Relaxed structures: WVS4

Sheets with different numbers of (010) layers were taken from layered WVS4, stacked as in the bulk. Indices refer to the conventional cell of the ordered crystal (Pmmn). On the hexagonal axes of the simpler crystal in which V and W aren't told apart, (010) is of the type {0001}. Each sheet stands free in vacuum, and its atoms and in-plane lattice relaxed.

A sheet of WVS4 (Pmmn), 1 layer, relaxed in rev-vdW-DF2 (VASP):
6
Lattice="5.5018 0 0 0 3.1681 0 0 0 16.0616" pbc="T T F"
S 5.083 0 6.521
S 2.261 1.584 6.501
W 3.229 0 8.031
V 0.437 1.584 8.031
S 5.083 0 9.54
S 2.261 1.584 9.561

A sheet of WVS4 (Pmmn), 2 layers, relaxed in rev-vdW-DF2 (VASP):
12
Lattice="5.4986 0 0 0 3.167 0 0 0 22.1" pbc="T T F"
S 5.074 0 6.522
S 2.253 1.583 6.503
W 3.221 0 8.037
V 0.432 1.583 8.038
S 5.074 0 9.543
S 2.253 1.583 9.564
S 3.246 0 12.536
S 0.424 1.583 12.557
V 5.067 0 14.062
W 2.277 1.583 14.063
S 3.245 0 15.597
S 0.425 1.583 15.578
